Computed properties of Ge4Ga4Bi4SeS3 (P3m1)

This crystal was derived from GeGaSbSe (P3m1) by replacing Sb by Bi, then replacing 75% of the Se by S in an ordered pattern.

How was it computed?
HSE06+D3: hybrid DFT (VASP), gave the structure
r2SCAN+D3(BJ): meta-GGA DFT (VASP), relaxed for itself
rev-vdW-DF2: plane-wave DFT (VASP), relaxed for itself

Computing times, on virtual CPUs of a shared Intel Xeon server
Method | k-points | One run
HSE06+D3 (VASP) | 2×2×2 | 17 min on 16 CPUs
rev-vdW-DF2 (VASP) | 4×5×5 | 3.4 min on 16 CPUs
r2SCAN+D3(BJ) (VASP) | 4×5×5 | 4.1 min on 12 CPUs
One run is the wall time to compute the 16-atom cell from scratch, at fixed geometry with those k-points, plus any analysis of its bands, orbitals and charges, which differs between methods. Semilocal runs correct the energies, forces and stresses of HSE06+D3 (VASP) for a coarse k-mesh, and a single run's time leaves them out.

Spin-orbit coupling is left out of the properties listed below, though the crystal holds Bi. The formation energy's elemental references include the S8 molecule. HSE06+D3 (VASP): In tests on layered crystals, this functional mostly had a layer's own lattice within 1%, but put the layers 2 to 3% too far apart. The HSE06+D3 k-mesh is coarse, which can put its gap about 0.05 eV off. The density of states is a broadened average over interpolated bands, and can be 20% or more from the value at the Fermi level itself.

Where are the atoms?
The crystal is trigonal, P3m1 (No. 156), with a = 7.961 Å, c = 8.078 Å. Its sites are Ga 3d (0.1632, 0.3263, 0.988), 1c (2/3, 1/3, 0.987); Ge 3d (0.1657, 0.3314, 0.288), 1c (2/3, 1/3, 0.286); S 3d (0.3321, 0.1660, 0.879); Se 1b (1/3, 2/3, 0.863); Bi 3d (0.5002, 0.0004, 0.453), 1a (0, 0, 0.458).

What does the calculation predict?
Property | HSE06+D3 | r2SCAN+D3(BJ) | rev-vdW-DF2
Band gap (eV) | 0.41 | 0.22 | 0.00
Formation energy (eV/atom) | n/a | −0.221 | −0.188
Volume per atom (Å³) | 27.71 | 26.92 | 27.21
Density of states within 0.4 eV of E_F (states/eV per atom) | n/a | n/a | 0.09

In HSE06+D3 the valence edge is mainly Bi p and Ge p.